Relaxed structures from a DFT study of Se on O's site in ZrO2 (P21/c)

They can include metastable forms and reference structures, such as a clean host or a free molecule. Learned potentials proposed many of the starting structures, and made any amorphous part.

A periodic cell (O95SeZr48, charge +5, atomic moments summing to 0.8 μB), relaxed in r2SCAN:
144
Lattice="-4.2916 10.4506 -5.2504 -4.2916 -10.4506 -5.2504 -6.8758 0 10.5295" pbc="T T T"
Zr -7.804 0.029 -9.075
O -9.085 1.281 -7.877
O -8.759 -1.349 -7.789
Se -6.435 2.523 -7.758
O -6.92 -4.327 -7.058
Zr -10.408 -0.252 -6.768
Zr -8.109 -2.823 -6.34
Zr -8.517 2.49 -6.142
O -6.429 3.521 -6.148
O -6.412 -1.587 -6.037
O -4.556 1.272 -5.43
O -4.477 -9.191 -5.344
O -4.556 -3.94 -5.348
O -9.852 1.244 -5.281
O -4.5 6.522 -5.347
O -9.204 -1.262 -5.154
O -7.314 1.572 -4.745
O -7.348 -3.475 -4.456
O -7.349 6.915 -4.457
Zr -5.663 -7.609 -4.14
Zr -10.778 -2.381 -4.131
Zr -5.658 -2.356 -4.143
Zr -5.611 2.793 -4.138
Zr -5.684 8.019 -4.144
Zr -8.564 -4.986 -3.736
Zr -3.52 -4.944 -3.723
Zr -8.556 0.187 -3.72
Zr -3.367 0.229 -3.723
Zr -8.551 5.452 -3.679
Zr -3.374 5.451 -3.705
O -6.865 4.243 -3.469
O -6.823 -6.079 -3.434
O -11.985 -0.861 -3.392
O -6.843 -0.903 -3.397
O -4.959 1.352 -2.767
O -10.132 -3.861 -2.721
O -4.99 -3.861 -2.728
O -10.098 1.346 -2.713
O -4.969 6.565 -2.738
O -4.551 -6.552 -2.468
O -9.635 -1.318 -2.506
O -4.486 -1.335 -2.516
O -9.663 3.889 -2.492
O -4.482 3.883 -2.526
O -2.61 -4.368 -1.855
O -7.688 0.973 -1.932
O -7.822 -4.309 -1.812
O -2.635 0.887 -1.825
O -7.774 6.104 -1.818
O -12.947 0.928 -1.713
Zr -6.164 -5.39 -1.497
Zr -11.218 -0.196 -1.526
Zr -6.038 -0.226 -1.517
Zr -6.032 5.019 -1.524
Zr -8.866 2.416 -1.167
Zr -8.993 -2.789 -1.073
Zr -3.829 -2.826 -1.1
Zr -3.82 2.405 -1.096
Zr -8.98 7.626 -1.083
O -7.249 -6.976 -0.778
O -2.105 -1.751 -0.817
O -7.274 -1.676 -0.775
O -7.196 3.511 -0.804
O -2.073 3.486 -0.787
O -7.253 8.706 -0.797
O -12.433 -1.661 -0.725
O -12.371 3.516 -0.7
O -5.398 -3.957 -0.099
O -10.584 -3.901 -0.078
O -10.477 1.299 -0.142
O -5.37 1.273 -0.108
O -10.547 6.503 -0.074
O -5.392 6.508 -0.112
O -10.081 -6.467 0.133
O -4.902 -1.284 0.118
O -10.09 -1.236 0.136
O -9.94 4.008 0.08
O -4.888 3.966 0.117
O -5.014 -6.48 0.194
O -8.219 -3.485 0.821
O -8.19 1.741 0.788
O -3.027 1.709 0.817
O -8.21 6.992 0.837
O -8.299 -8.696 0.87
O -13.388 -3.422 0.876
Zr -11.309 2.808 0.94
O -13.378 1.788 1.039
Zr -11.654 -2.375 1.138
Zr -6.479 -2.401 1.107
Zr -6.459 2.845 1.118
Zr -6.624 -7.623 1.211
Zr -9.435 -4.971 1.535
Zr -9.302 0.198 1.517
Zr -4.269 0.217 1.529
Zr -9.336 5.48 1.551
O -7.646 -0.885 1.849
O -2.515 -0.88 1.82
O -7.659 4.352 1.839
O -7.73 -6.088 1.872
O -12.872 -0.729 1.973
O -12.976 4.046 1.962
O -10.991 -3.868 2.549
O -5.832 -3.88 2.54
O -10.911 1.334 2.497
O -5.826 1.345 2.528
O -10.987 6.559 2.547
O -10.533 3.913 2.704
O -10.504 -6.562 2.78
O -10.463 -1.37 2.765
O -5.331 -1.343 2.756
O -5.331 3.895 2.755
O -10.506 9.104 2.765
O -3.488 0.897 3.441
O -8.649 -4.357 3.451
O -8.651 0.863 3.463
O -8.642 6.121 3.473
Zr -6.907 -5.399 3.735
Zr -12.087 -5.429 3.758
Zr -11.863 -0.312 3.799
Zr -6.903 -0.223 3.767
Zr -6.892 5.028 3.751
Zr -11.981 5.168 3.794
Zr -9.863 -7.997 4.156
Zr -9.793 -2.885 4.191
Zr -9.786 2.419 4.157
Zr -4.707 2.398 4.16
Zr -9.79 7.646 4.169
O -8.105 -1.753 4.478
O -8.113 3.518 4.457
O -6.285 1.274 5.16
O -10.92 -6.489 5.431
O -10.878 -1.293 5.396
O -5.778 -1.265 5.394
O -11.002 3.965 5.371
O -10.977 9.148 5.351
O -9.033 -3.618 6.085
O -9.11 1.769 6.076
Zr -7.345 -2.398 6.369
Zr -7.351 2.839 6.373
Zr -5.151 0.212 6.816
O -8.543 -0.883 7.085
O -8.538 4.362 7.095
O -6.702 1.358 7.801
Zr -7.812 -0.218 8.976

A periodic cell (O95SeZr48, charge +2), relaxed in r2SCAN:
144
Lattice="-4.2916 10.4506 -5.2504 -4.2916 -10.4506 -5.2504 -6.8758 0 10.5295" pbc="T T T"
Zr -7.72 0.144 -9.05
O -9.093 1.376 -7.951
O -8.748 -1.33 -7.74
O -6.959 -4.396 -7.047
Zr -10.367 -0.231 -6.726
Zr -8.144 -2.881 -6.353
Zr -8.282 2.598 -6.328
O -6.34 -1.805 -6.182
O -6.375 3.371 -6.163
Se -7.064 0.278 -5.709
O -4.548 -9.206 -5.36
O -4.533 -3.972 -5.356
O -4.401 1.285 -5.379
O -4.544 6.488 -5.365
O -9.761 1.292 -5.312
O -9.318 -1.358 -5.086
O -7.359 -3.501 -4.462
O -7.365 1.774 -4.484
O -7.377 6.975 -4.416
Zr -5.648 -7.614 -4.152
Zr -5.548 2.864 -4.155
Zr -10.849 -2.428 -4.115
Zr -5.633 -2.42 -4.14
Zr -5.653 8.04 -4.142
Zr -8.57 -5.007 -3.733
Zr -3.399 -5.004 -3.727
Zr -3.354 0.23 -3.715
Zr -3.382 5.447 -3.725
Zr -8.552 5.457 -3.699
Zr -8.656 0.108 -3.626
O -6.815 4.32 -3.48
O -6.84 -6.092 -3.444
O -11.993 -0.882 -3.392
O -6.9 -1.022 -3.314
O -4.982 1.346 -2.77
O -10.137 -3.881 -2.715
O -4.984 -3.857 -2.734
O -10.162 1.332 -2.691
O -4.979 6.57 -2.733
O -4.546 -6.498 -2.523
O -9.681 -1.349 -2.459
O -4.487 -1.331 -2.52
O -9.635 3.866 -2.505
O -4.477 3.878 -2.523
O -2.671 -4.39 -1.782
O -7.82 -4.32 -1.811
O -7.787 0.888 -1.835
O -2.65 0.86 -1.803
O -7.792 6.083 -1.81
O -12.984 0.853 -1.739
Zr -6.134 -5.389 -1.521
Zr -11.258 -0.214 -1.464
Zr -6.065 -0.24 -1.508
Zr -6.069 4.987 -1.521
Zr -3.833 -2.824 -1.099
Zr -8.979 2.394 -1.09
Zr -3.827 2.386 -1.094
Zr -8.998 7.604 -1.089
Zr -8.995 -2.819 -1.05
O -7.244 -6.961 -0.801
O -2.09 -1.758 -0.818
O -7.244 3.483 -0.81
O -2.086 3.461 -0.815
O -7.284 8.71 -0.809
O -12.435 -1.731 -0.74
O -7.279 -1.711 -0.744
O -5.408 -3.952 -0.101
O -10.576 -3.937 -0.073
O -10.547 1.27 -0.082
O -5.387 1.26 -0.106
O -10.57 6.472 -0.09
O -5.424 6.453 -0.103
O -10.049 -6.48 0.132
O -4.943 -6.472 0.125
O -10.093 -1.264 0.144
O -4.909 -1.277 0.122
O -10.069 3.938 0.132
O -4.908 3.94 0.111
O -8.195 1.737 0.816
O -3.057 1.728 0.826
O -8.258 6.937 0.822
O -8.253 -8.707 0.857
O -8.228 -3.494 0.85
O -13.405 -3.447 0.881
O -13.414 1.739 0.952
Zr -6.537 -7.638 1.142
Zr -11.663 -2.398 1.144
Zr -6.487 -2.399 1.126
Zr -11.657 2.816 1.129
Zr -6.472 2.834 1.115
Zr -9.338 0.219 1.497
Zr -4.25 0.211 1.54
Zr -9.418 5.413 1.545
Zr -9.416 -5.013 1.551
O -7.685 -6.101 1.84
O -7.64 -0.86 1.83
O -2.486 -0.85 1.826
O -7.675 4.341 1.831
O -12.826 4.372 1.813
O -12.793 -0.763 1.939
O -5.838 -3.897 2.537
O -10.947 1.311 2.53
O -5.816 1.343 2.53
O -10.992 6.541 2.541
O -10.996 -3.901 2.551
O -10.373 -1.429 2.725
O -5.338 3.885 2.749
O -10.5 -6.583 2.779
O -5.335 -1.353 2.756
O -10.509 3.855 2.755
O -10.505 9.083 2.771
O -8.655 -4.41 3.486
O -8.664 0.837 3.472
O -3.479 0.886 3.454
O -8.655 6.088 3.474
Zr -11.707 -0.257 3.736
Zr -12.09 5 3.733
Zr -6.904 5.019 3.743
Zr -12.081 -5.452 3.756
Zr -6.914 -5.475 3.757
Zr -6.908 -0.23 3.759
Zr -9.857 -8.055 4.194
Zr -9.785 -2.905 4.191
Zr -9.762 2.424 4.167
Zr -4.688 2.395 4.164
Zr -9.847 7.591 4.169
O -8.106 -7.01 4.47
O -8.082 -1.771 4.453
O -8.066 3.489 4.461
O -6.261 1.265 5.158
O -10.939 -6.507 5.405
O -10.882 -1.291 5.388
O -5.774 -1.277 5.392
O -10.935 3.969 5.374
O -10.938 9.173 5.387
O -9.081 -3.489 6.117
O -9.047 1.765 6.118
Zr -7.336 -2.411 6.38
Zr -7.323 2.833 6.392
Zr -5.133 0.208 6.807
O -8.521 -0.874 7.078
O -8.525 4.369 7.074
O -6.696 1.336 7.799
Zr -7.792 -0.23 8.992

A periodic cell (O95SeZr48, charge +6), relaxed in r2SCAN:
144
Lattice="-4.2916 10.4506 -5.2504 -4.2916 -10.4506 -5.2504 -6.8758 0 10.5295" pbc="T T T"
Zr -7.69 0.113 -9.109
O -8.702 -1.395 -7.8
O -8.887 1.285 -7.797
O -6.913 -4.362 -7.054
Zr -10.35 -0.128 -6.825
Zr -8.14 -2.953 -6.429
Zr -8.293 2.651 -6.251
O -6.311 -1.734 -6.095
O -6.401 3.308 -6.107
Se -7.017 -0.178 -5.411
O -4.572 1.187 -5.377
O -4.538 6.468 -5.353
O -4.557 -9.193 -5.324
O -4.514 -3.977 -5.34
O -8.653 -0.87 -5.302
O -9.811 1.368 -5.236
O -7.396 1.534 -4.526
O -7.338 -3.396 -4.437
O -7.379 7.004 -4.386
Zr -5.63 -7.588 -4.164
Zr -5.634 8.036 -4.152
Zr -5.489 -2.577 -4.137
Zr -5.584 2.83 -4.127
Zr -10.921 -2.46 -4.05
O -6.67 -0.702 -3.809
Zr -8.539 -4.966 -3.714
Zr -3.337 -5.047 -3.701
Zr -3.371 0.202 -3.717
Zr -3.377 5.416 -3.746
Zr -8.555 5.489 -3.666
O -6.812 -6.039 -3.461
O -11.949 -0.812 -3.377
Zr -8.89 0.387 -3.442
O -6.856 4.274 -3.446
O -10.125 -3.85 -2.686
O -4.926 -3.908 -2.705
O -4.988 1.353 -2.737
O -4.974 6.524 -2.739
O -10.292 1.474 -2.583
O -4.555 -6.547 -2.514
O -4.578 -1.357 -2.526
O -9.635 -1.291 -2.549
O -9.638 3.934 -2.482
O -4.478 3.878 -2.524
O -7.796 -4.289 -1.815
O -2.678 0.845 -1.795
O -7.801 0.945 -1.844
O -7.756 6.146 -1.776
O -2.667 -4.436 -1.733
O -13.035 0.829 -1.696
Zr -6.13 -5.373 -1.517
Zr -5.992 -0.135 -1.459
Zr -6.06 5.001 -1.518
Zr -11.321 -0.193 -1.409
Zr -8.966 -2.777 -1.065
Zr -3.809 -2.828 -1.075
Zr -3.79 2.423 -1.094
Zr -8.962 7.659 -1.084
Zr -8.994 2.511 -1.006
O -7.228 -1.665 -0.911
O -7.268 -6.92 -0.798
O -2.084 -1.768 -0.822
O -7.238 3.526 -0.779
O -2.056 3.487 -0.803
O -12.447 -1.733 -0.732
O -6.998 8.741 -0.711
O -10.565 -3.917 -0.071
O -5.403 -3.922 -0.089
O -10.522 1.283 -0.051
O -5.374 1.301 -0.092
O -10.506 6.505 -0.087
O -5.377 6.573 -0.082
O -10.078 -6.463 0.132
O -4.952 -6.428 0.14
O -10.081 -1.249 0.102
O -4.896 -1.227 0.113
O -4.899 4.009 0.109
O -10.074 3.968 0.154
O -8.219 -3.42 0.823
O -8.178 1.796 0.844
O -3.041 1.771 0.842
O -8.3 -8.643 0.885
O -13.405 -3.449 0.888
O -13.381 1.711 0.939
O -8.283 7.022 0.899
Zr -6.619 -7.539 1.138
Zr -11.641 -2.443 1.106
Zr -6.455 -2.385 1.103
Zr -11.653 2.804 1.125
Zr -6.449 2.891 1.139
Zr -9.419 -4.979 1.534
Zr -9.279 0.231 1.464
Zr -4.243 0.247 1.543
Zr -9.434 5.411 1.587
O -7.669 -5.986 1.824
O -7.558 -0.804 1.772
O -2.446 -0.796 1.812
O -7.657 4.4 1.829
O -12.811 4.339 1.854
O -12.782 -0.782 1.993
O -10.922 1.319 2.523
O -5.8 1.377 2.543
O -10.985 -3.882 2.559
O -5.815 -3.826 2.562
O -11.008 6.533 2.559
O -10.3 -1.432 2.68
O -10.503 9.084 2.748
O -10.484 -6.574 2.759
O -5.262 -1.316 2.768
O -10.495 3.857 2.771
O -5.326 3.926 2.753
O -8.658 -4.409 3.485
O -8.695 0.789 3.488
O -3.45 0.935 3.452
O -8.663 6.09 3.497
Zr -11.595 -0.274 3.617
Zr -12.029 -5.455 3.733
Zr -6.913 -5.422 3.773
Zr -6.889 -0.208 3.754
Zr -12.081 4.985 3.762
Zr -6.914 5.029 3.757
Zr -9.853 -8.032 4.198
Zr -9.726 -2.891 4.203
Zr -9.776 2.41 4.179
Zr -4.715 2.432 4.171
Zr -9.868 7.592 4.168
O -8.025 -1.786 4.441
O -8.081 3.46 4.435
O -8.089 -7 4.461
O -6.279 1.275 5.161
O -10.939 9.169 5.343
O -10.91 -6.499 5.403
O -10.849 -1.33 5.353
O -5.721 -1.252 5.382
O -10.972 3.92 5.389
O -9.06 -3.498 6.133
O -9.128 1.769 6.112
Zr -7.311 -2.402 6.384
Zr -7.342 2.821 6.383
Zr -5.14 0.226 6.814
O -8.533 -0.872 7.072
O -8.525 4.357 7.079
O -6.718 1.347 7.804
Zr -7.798 -0.216 8.982

A periodic cell (O47SeZr24, charge +5, atomic moments summing to 0.8 μB), relaxed in r2SCAN:
72
Lattice="6.0144 -5.2253 -5.2696 6.0144 5.2253 -5.2696 3.4302 0 10.5104" pbc="T T T"
O 8.581 0.921 -7.101
Zr 10.257 -0.201 -6.818
Zr 7.339 -2.786 -6.378
Zr 7.329 2.4 -6.406
O 9.089 -1.743 -6.104
O 10.825 1.362 -5.321
O 6.261 -1.264 -5.158
O 11.378 -1.214 -5.181
O 6.237 3.975 -5.224
O 8.061 -3.477 -4.394
O 8.006 1.847 -4.413
Zr 9.76 -2.403 -4.194
Zr 9.717 2.887 -4.187
Zr 6.897 0.23 -3.772
Zr 11.688 0.265 -3.632
O 8.666 -0.791 -3.491
O 5.301 1.379 -2.781
O 10.326 1.396 -2.671
O 5.643 -3.889 -2.632
O 5.759 -1.277 -2.555
O 10.922 -1.327 -2.539
O 5.898 3.91 -2.54
O 12.786 0.811 -1.945
O 7.581 0.819 -1.753
O 2.453 0.892 -1.842
Zr 4.17 -0.138 -1.569
Zr 14.582 -0.135 -1.574
Zr 9.299 -0.249 -1.509
Zr 6.405 2.368 -1.175
Zr 6.304 -2.58 -1.068
O 8.212 -1.942 -0.942
O 8.26 3.538 -0.879
O 2.993 -1.651 -0.773
Se 7.675 5.21 -0.224
O 10.084 1.237 -0.101
O 4.912 1.318 -0.15
O 10.527 -1.293 0.071
O 5.347 -1.197 0.061
O 7.235 -3.607 0.727
O 12.46 1.684 0.773
O 7.263 1.86 0.8
Zr 9.044 -2.388 1.08
Zr 9.105 2.678 1.062
Zr 0.865 0.138 1.398
Zr 6.172 0.281 1.428
O 7.828 4.532 1.387
Zr 11.255 0.171 1.513
O 7.845 -0.864 1.681
O 13.012 -0.852 1.775
O 2.656 -0.705 1.978
O 9.594 -3.874 2.466
O 9.665 1.303 2.497
O 4.541 1.356 2.461
O 5.144 -1.433 2.618
O 10.14 -1.351 2.707
O 10.001 3.878 2.651
O 6.76 0.789 3.422
Zr 3.885 -0.249 3.589
Zr 8.545 -0.225 3.707
Zr 5.688 2.44 4.118
Zr 5.706 -2.891 4.178
O 7.398 3.487 4.279
O 7.413 -1.792 4.412
O 9.185 -3.966 5.115
O 4.092 1.228 5.108
O 9.193 1.268 5.089
O 4.617 -1.323 5.302
O 6.369 1.779 6.03
Zr 8.125 -2.379 6.337
Zr 8.107 2.814 6.297
Zr 5.21 0.221 6.757
O 6.886 -0.894 7.049

A periodic cell (O47SeZr24, charge +1, atomic moments summing to 0.8 μB), relaxed in r2SCAN:
72
Lattice="6.0144 -5.2253 -5.2696 6.0144 5.2253 -5.2696 3.4302 0 10.5104" pbc="T T T"
O 8.485 0.817 -7.021
Zr 10.21 -0.31 -6.779
Zr 7.349 2.408 -6.357
Zr 7.328 -2.844 -6.325
O 9.099 -1.841 -6.083
O 10.784 1.174 -5.312
O 11.443 -1.307 -5.176
O 6.291 -1.258 -5.126
O 6.247 3.965 -5.145
O 8.076 -3.492 -4.404
O 8.018 1.858 -4.36
Zr 9.846 -2.416 -4.136
Zr 9.781 2.879 -4.132
Zr 12.12 0.211 -3.777
Zr 6.936 0.217 -3.73
O 8.812 -0.633 -3.63
O 10.557 1.431 -2.751
O 5.231 -3.91 -2.731
O 5.358 1.324 -2.729
O 11.107 -1.277 -2.551
O 5.76 -1.365 -2.518
O 5.789 3.831 -2.534
O 2.479 0.841 -1.785
O 12.83 0.89 -1.834
O 7.444 -4.606 -1.668
Se 8.474 -2.26 -1.73
O 7.68 0.751 -1.734
Zr 9.604 0.03 -1.586
Zr 4.227 -0.185 -1.532
Zr 14.552 -0.208 -1.532
Zr 6.128 -2.917 -1.094
Zr 6.497 2.377 -1.098
O 8.294 3.371 -0.886
O 3.104 -1.791 -0.836
O 4.914 1.253 -0.099
O 10.124 1.351 -0.099
O 5.378 -1.292 0.109
O 10.473 -1.21 0.103
O 7.192 -3.377 0.765
O 7.235 1.785 0.842
O 12.399 1.777 0.825
Zr 8.986 2.834 1.099
Zr 8.996 -2.426 1.16
Zr 6.08 0.217 1.521
Zr 11.223 0.232 1.528
Zr 0.858 0.194 1.564
O 7.837 -0.848 1.731
O 7.86 4.433 1.741
O 12.92 -0.887 1.793
O 2.649 -0.789 1.802
O 9.615 -3.863 2.529
O 4.556 1.321 2.514
O 9.638 1.354 2.506
O 4.96 -1.309 2.75
O 10.122 3.884 2.745
O 10.129 -1.356 2.751
O 6.837 0.872 3.449
Zr 8.58 -0.182 3.716
Zr 3.347 -0.223 3.755
Zr 5.631 2.407 4.137
Zr 5.685 -2.752 4.157
O 7.413 -1.726 4.417
O 7.365 3.48 4.418
O 9.203 1.266 5.146
O 9.177 -3.955 5.165
O 4.024 1.276 5.163
O 4.542 -1.233 5.367
O 6.343 1.773 6.073
Zr 8.107 -2.373 6.355
Zr 8.11 2.812 6.352
Zr 5.19 0.22 6.787
O 6.922 -0.829 7.038

A periodic cell (O47SeZr24, charge +6), relaxed in HSE06:
72
Lattice="6.0144 -5.2253 -5.2696 6.0144 5.2253 -5.2696 3.4302 0 10.5104" pbc="T T T"
O 8.592 0.936 -7.151
Zr 10.265 -0.21 -6.88
Zr 7.301 -2.789 -6.384
Zr 7.343 2.356 -6.388
O 9.08 -1.674 -6.008
O 11.549 -1.22 -5.31
O 10.789 1.269 -5.301
O 6.195 3.884 -5.213
O 6.252 -1.284 -5.141
Zr 10.146 -2.347 -4.466
O 8.047 1.676 -4.434
O 8.097 -3.46 -4.301
Zr 9.675 2.846 -4.082
Zr 6.788 0.225 -3.755
Zr 12.126 0.229 -3.744
O 8.542 -1.254 -3.339
O 5.536 -3.982 -2.651
O 5.356 1.301 -2.732
O 10.508 1.358 -2.721
Se 8.204 -2.764 -2.595
O 11.005 -1.289 -2.65
O 5.846 3.83 -2.602
O 5.814 -1.387 -2.492
O 12.931 0.995 -1.985
O 7.763 0.823 -1.911
O 2.529 0.932 -1.764
Zr 14.554 -0.231 -1.599
Zr 4.161 -0.212 -1.523
Zr 9.541 -0.09 -1.508
Zr 6.631 2.355 -1.189
O 8.29 -1.812 -0.975
Zr 6.135 -2.771 -0.913
O 8.261 3.532 -0.797
O 2.986 -1.692 -0.689
O 4.981 1.27 -0.075
O 10.143 1.263 -0.102
O 10.506 -1.294 0.093
O 5.298 -1.29 0.156
O 7.336 -3.663 0.477
O 12.5 1.642 0.731
O 7.322 1.672 0.703
Zr 9.039 -2.513 1.068
Zr 8.994 2.812 1.133
Zr 0.775 -0.002 1.391
Zr 6.249 0.122 1.445
Zr 11.226 0.212 1.532
O 7.803 -0.995 1.735
O 12.915 -0.935 1.842
O 7.778 4.294 1.83
O 2.537 -0.769 2.009
O 9.67 -3.888 2.497
O 9.624 1.306 2.512
O 10.081 -1.354 2.75
O 4.947 -1.303 2.748
O 3.775 1.718 2.741
O 10.118 3.865 2.737
O 6.591 0.89 3.29
Zr 8.533 -0.22 3.72
Zr 3.565 -0.354 3.861
Zr 5.714 -2.842 4.171
Zr 5.652 2.476 4.217
O 7.355 -1.671 4.492
O 7.3 3.541 4.475
O 9.26 -3.981 5.123
O 9.153 1.236 5.118
O 4.088 1.199 5.18
O 4.592 -1.334 5.409
O 6.383 1.696 6.036
Zr 8.11 -2.416 6.346
Zr 8.06 2.778 6.346
Zr 5.22 0.179 6.818
O 6.921 -0.928 7.146

A periodic cell (O47SeZr24, charge +5, net moment 1 μB), relaxed in HSE06:
72
Lattice="6.0144 -5.2253 -5.2696 6.0144 5.2253 -5.2696 3.4302 0 10.5104" pbc="T T T"
O 8.588 0.913 -7.133
Zr 10.24 -0.254 -6.834
Zr 7.314 -2.776 -6.377
Zr 7.343 2.354 -6.401
O 9.085 -1.726 -5.974
O 11.52 -1.244 -5.259
O 10.763 1.261 -5.29
O 6.187 3.892 -5.204
O 6.261 -1.291 -5.115
Zr 10.161 -2.444 -4.364
O 8.048 1.683 -4.447
O 8.102 -3.458 -4.236
Zr 9.666 2.84 -4.071
Zr 12.106 0.224 -3.754
Zr 6.777 0.253 -3.761
O 8.501 -1.203 -3.33
O 5.332 1.319 -2.773
O 10.497 1.328 -2.729
O 5.529 -3.972 -2.63
O 10.943 -1.314 -2.613
O 5.833 3.845 -2.587
Se 8.145 -2.688 -2.531
O 5.752 -1.35 -2.473
O 12.921 0.991 -1.991
O 7.756 0.875 -1.93
O 2.499 0.929 -1.769
Zr 14.543 -0.235 -1.598
Zr 4.15 -0.194 -1.524
Zr 9.518 -0.076 -1.496
Zr 6.621 2.382 -1.188
Zr 6.085 -2.741 -0.892
O 8.166 -1.702 -0.922
O 8.259 3.564 -0.804
O 2.993 -1.701 -0.699
O 5.008 1.283 -0.178
O 10.143 1.288 -0.11
O 10.473 -1.282 0.081
O 5.265 -1.261 0.194
O 7.299 -3.658 0.472
O 12.506 1.623 0.744
O 7.31 1.687 0.717
Zr 8.996 -2.46 1.071
Zr 8.986 2.829 1.113
Zr 0.762 0.012 1.412
Zr 6.159 0.211 1.519
Zr 11.225 0.199 1.523
O 7.754 -1.014 1.794
O 7.748 4.282 1.839
O 12.903 -0.958 1.866
O 2.539 -0.768 1.993
O 9.645 -3.883 2.464
O 4.55 1.325 2.464
O 9.659 1.312 2.487
O 10.109 -1.364 2.739
O 10.097 3.871 2.733
O 4.968 -1.381 2.774
O 6.854 0.89 3.372
Zr 8.545 -0.233 3.708
Zr 3.603 -0.318 3.796
Zr 5.649 2.4 4.119
Zr 5.723 -2.849 4.174
O 7.367 -1.697 4.521
O 7.275 3.558 4.468
O 9.274 -3.982 5.131
O 9.179 1.246 5.109
O 4.032 1.264 5.071
O 4.588 -1.291 5.398
O 6.353 1.685 6.006
Zr 8.027 2.782 6.319
Zr 8.098 -2.405 6.362
Zr 5.199 0.2 6.802
O 6.88 -0.927 7.143

A periodic cell (O47SeZr24, charge +4), relaxed in HSE06:
72
Lattice="6.0144 -5.2253 -5.2696 6.0144 5.2253 -5.2696 3.4302 0 10.5104" pbc="T T T"
O 8.577 0.904 -7.123
Zr 10.235 -0.257 -6.81
Zr 7.327 -2.78 -6.356
Zr 7.343 2.355 -6.398
O 9.077 -1.729 -5.966
O 10.779 1.266 -5.311
O 11.483 -1.262 -5.226
O 6.196 3.914 -5.192
O 6.244 -1.285 -5.11
O 8.057 1.683 -4.456
O 8.126 -3.491 -4.279
Zr 10.093 -2.489 -4.292
Zr 9.684 2.833 -4.088
Zr 12.097 0.214 -3.781
Zr 6.781 0.258 -3.746
O 8.433 -1.152 -3.323
O 5.324 1.345 -2.771
O 5.475 -3.957 -2.657
O 10.492 1.299 -2.748
O 10.938 -1.338 -2.6
O 5.839 3.877 -2.569
Se 8.224 -2.682 -2.451
O 5.706 -1.31 -2.472
O 12.915 0.978 -1.998
O 7.753 0.92 -1.926
O 2.491 0.933 -1.789
Zr 14.545 -0.234 -1.603
Zr 4.15 -0.183 -1.514
Zr 9.497 -0.091 -1.505
Zr 6.595 2.406 -1.174
Zr 6.114 -2.722 -0.946
O 8.095 -1.636 -0.846
O 8.248 3.592 -0.793
O 2.989 -1.695 -0.705
O 5.005 1.291 -0.181
O 10.138 1.283 -0.123
O 10.469 -1.286 0.077
O 5.268 -1.258 0.189
O 7.307 -3.678 0.454
O 12.494 1.622 0.749
O 7.334 1.676 0.705
Zr 8.993 -2.462 1.066
Zr 8.991 2.834 1.103
Zr 0.768 0.064 1.414
Zr 6.19 0.199 1.492
Zr 11.222 0.19 1.523
O 7.768 -1.049 1.837
O 7.742 4.269 1.841
O 12.903 -0.958 1.871
O 2.543 -0.777 1.991
O 4.666 1.237 2.433
O 9.635 -3.894 2.452
O 9.666 1.31 2.48
O 10.13 -1.37 2.745
O 10.094 3.869 2.73
O 4.972 -1.422 2.77
O 6.91 0.895 3.374
Zr 8.56 -0.246 3.72
Zr 3.618 -0.324 3.77
Zr 5.668 2.379 4.095
Zr 5.723 -2.867 4.168
O 7.356 -1.702 4.526
O 7.282 3.559 4.467
O 4.046 1.264 5.044
O 9.256 -3.973 5.123
O 9.188 1.257 5.111
O 4.589 -1.292 5.39
O 6.361 1.688 6
Zr 8.036 2.798 6.321
Zr 8.087 -2.396 6.373
Zr 5.199 0.207 6.792
O 6.857 -0.925 7.141

A periodic cell (O47SeZr24, charge +3, net moment 1 μB), relaxed in HSE06:
72
Lattice="6.0144 -5.2253 -5.2696 6.0144 5.2253 -5.2696 3.4302 0 10.5104" pbc="T T T"
O 8.535 0.865 -7.098
Zr 10.209 -0.264 -6.811
Zr 7.315 -2.801 -6.365
Zr 7.349 2.367 -6.393
O 9.081 -1.791 -6.042
O 10.769 1.272 -5.322
O 11.448 -1.24 -5.209
O 6.203 3.917 -5.185
O 6.267 -1.309 -5.114
O 8.015 1.803 -4.418
O 8.116 -3.534 -4.28
Zr 9.995 -2.385 -4.228
Zr 9.697 2.851 -4.099
Zr 12.089 0.218 -3.768
Zr 6.902 0.212 -3.743
O 8.689 -0.797 -3.522
O 5.344 1.341 -2.76
O 5.418 -3.949 -2.668
O 10.51 1.336 -2.744
O 11.006 -1.344 -2.565
O 5.83 3.88 -2.554
O 5.73 -1.323 -2.487
Se 8.274 -2.982 -2.341
O 12.893 0.941 -1.944
O 2.475 0.894 -1.786
O 7.706 0.881 -1.844
Zr 14.539 -0.244 -1.594
Zr 9.467 -0.133 -1.591
Zr 4.182 -0.154 -1.524
Zr 6.543 2.397 -1.15
Zr 6.109 -2.736 -0.971
O 8.11 -1.752 -0.895
O 3.034 -1.716 -0.751
O 8.229 3.589 -0.806
O 4.965 1.312 -0.158
O 10.118 1.27 -0.147
O 10.451 -1.295 0.067
O 5.297 -1.245 0.168
O 7.262 -3.627 0.547
O 7.305 1.713 0.736
O 12.459 1.656 0.773
Zr 8.98 -2.458 1.08
Zr 8.988 2.827 1.091
Zr 0.754 0.068 1.437
Zr 6.16 0.227 1.492
Zr 11.205 0.186 1.497
O 7.78 -1.002 1.802
O 12.916 -0.937 1.83
O 7.766 4.299 1.825
O 2.55 -0.783 1.966
O 4.669 1.27 2.448
O 9.628 -3.891 2.47
O 9.658 1.312 2.469
O 10.125 -1.379 2.735
O 10.099 3.865 2.729
O 4.967 -1.394 2.766
O 6.902 0.878 3.394
Zr 8.565 -0.241 3.719
Zr 3.582 -0.317 3.766
Zr 5.673 2.374 4.112
Zr 5.697 -2.87 4.168
O 7.37 -1.721 4.499
O 7.314 3.515 4.457
O 9.239 -3.987 5.134
O 4.051 1.248 5.08
O 9.213 1.234 5.11
O 4.579 -1.296 5.383
O 6.364 1.696 6.028
Zr 8.062 2.772 6.335
Zr 8.09 -2.387 6.367
Zr 5.195 0.199 6.795
O 6.877 -0.902 7.115
